Relaxed structures: ZrTi3O8

A uniaxial stress strained ZrTi3O8 along [110]. Positive strain is tensile. Indices refer to the conventional cell of the ordered crystal (P-4m2). The atoms and the rest of the lattice relaxed, so that the only stress is the imposed one.

ZrTi3O8 (P-4m2), relaxed in PBEsol (VASP):
{"group": "P-4m2", "cell": {"a": 3.829, "c": 9.862}, "sites": [["O", "2e", 0, 0, 0.3006], ["O", "2f", 0.5, 0.5, 0.2223], ["O", "2g", 0, 0.5, 0.062], ["O", "2g", 0, 0.5, 0.4624], ["Ti", "1d", 0, 0, 0.5], ["Ti", "2g", 0, 0.5, 0.2638], ["Zr", "1b", 0.5, 0.5, 0]]}

ZrTi3O8 (P-4m2), -1.5% uniaxial strain along [110], relaxed in PBEsol (VASP):
{"group": "C222", "cell": {"a": 5.334, "b": 5.453, "c": 9.92}, "sites": [["O", "4i", 0, 0, 0.3013], ["O", "4j", 0, 0.5, 0.2216], ["O", "4k", 0.25, 0.25, 0.0628], ["O", "4k", 0.25, 0.25, 0.4616], ["Ti", "2d", 0, 0, 0.5], ["Ti", "4k", 0.25, 0.25, 0.2638], ["Zr", "2b", 0, 0.5, 0]]}

ZrTi3O8 (P-4m2), -0.75% uniaxial strain along [110], relaxed in PBEsol (VASP):
{"group": "C222", "cell": {"a": 5.375, "b": 5.434, "c": 9.891}, "sites": [["O", "4i", 0, 0, 0.301], ["O", "4j", 0, 0.5, 0.222], ["O", "4k", 0.25, 0.25, 0.0624], ["O", "4k", 0.25, 0.25, 0.462], ["Ti", "2d", 0, 0, 0.5], ["Ti", "4k", 0.25, 0.25, 0.2638], ["Zr", "2b", 0, 0.5, 0]]}

ZrTi3O8 (P-4m2), +0.75% uniaxial strain along [110], relaxed in PBEsol (VASP):
{"group": "C222", "cell": {"a": 5.397, "b": 5.456, "c": 9.835}, "sites": [["O", "4i", 0, 0, 0.3003], ["O", "4j", 0, 0.5, 0.2227], ["O", "4k", 0.25, 0.25, 0.5373], ["O", "4k", 0.25, 0.25, 0.9383], ["Ti", "2d", 0, 0, 0.5], ["Ti", "4k", 0.25, 0.25, 0.7362], ["Zr", "2b", 0, 0.5, 0]]}

ZrTi3O8 (P-4m2), +1.5% uniaxial strain along [110], relaxed in PBEsol (VASP):
{"group": "C222", "cell": {"a": 5.378, "b": 5.497, "c": 9.809}, "sites": [["O", "4i", 0, 0, 0.2999], ["O", "4j", 0, 0.5, 0.223], ["O", "4k", 0.25, 0.25, 0.537], ["O", "4k", 0.25, 0.25, 0.9387], ["Ti", "2d", 0, 0, 0.5], ["Ti", "4k", 0.25, 0.25, 0.7362], ["Zr", "2b", 0, 0.5, 0]]}

ZrTi3O8 (P-4m2), +1.5% uniaxial strain along [110], other dimensions held, relaxed in PBEsol (VASP):
{"group": "C222", "cell": {"a": 5.415, "b": 5.497, "c": 9.862}, "sites": [["O", "4i", 0, 0, 0.3006], ["O", "4j", 0, 0.5, 0.2223], ["O", "4k", 0.25, 0.25, 0.5379], ["O", "4k", 0.25, 0.25, 0.9385], ["Ti", "2d", 0, 0, 0.5], ["Ti", "4k", 0.25, 0.25, 0.7364], ["Zr", "2b", 0, 0.5, 0]]}
